Crystal record: Al7N3P3As (Imm2)

Al7N3P3As was built from Ga7N3P3As (Imm2; itself made from GaP by substitution) by replacing Ga by Al.

Method
The geometry is from r2SCAN (VASP, 520 eV cutoff) under symmetry constraints. Single-point runs followed with the hybrid HSE06 (VASP). Values from PBEsol (VASP) and the machine-learned potential PET-OMAD-S follow a separate relaxation.

Computing times, on virtual CPUs of a shared AMD EPYC server
Method | k-points | One run
r2SCAN (VASP) | 8×8×8 | 3.3 min on 12 CPUs
PBEsol (VASP) | 8×8×8 | 3.1 min on 4 CPUs
HSE06 (VASP) | 5×5×5 | 92 min on 16 CPUs
PET-OMAD-S | n/a | under 1 s on 1 CPU
One run is the wall time to compute the 14-atom cell from scratch, at fixed geometry with those k-points, plus any analysis of its bands, orbitals and charges, which differs between methods.

The formation energy's elemental references include orthorhombic P.

Structure
Orthorhombic, Imm2 (No. 44), with a = 3.589 Å, b = 3.590 Å, c = 34.019 Å
N 2b (1/2, 0, 0.1664), 2b (1/2, 0, 0.0281), 2b (1/2, 0, 0.4814)
P 2b (0, 1/2, 0.4119), 2b (1/2, 0, 0.3264), 2b (0, 1/2, 0.0974)
Al 2a (0, 0, 0.0047), 2a (0, 0, 0.4547), 2a (0, 0, 0.8693), 2a (0, 0, 0.2836), 2a (0, 0, 0.6930), 2a (0, 0, 0.1398), 2a (0, 0, 0.5549)
As 2b (0, 1/2, 0.2384)

Properties
Property | Method and value
Band gap (eV) | r2SCAN gives 0.50, HSE06 gives 0.86, PBEsol gives 0.12
Formation energy (eV/atom) | r2SCAN gives −0.846, PBEsol gives −0.706, PET-OMAD-S gives −0.699
Volume per atom (Å³) | r2SCAN gives 15.66, PBEsol gives 15.65, PET-OMAD-S gives 15.68
Bulk modulus (GPa) | PET-OMAD-S gives 114

In r2SCAN the gap is indirect; the valence edge is mainly As p; the conduction edge is mainly Al p, N s and Al s.

Stability
At 0 K, PET-OMAD-S finds no imaginary vibration in a supercell of 56 atoms.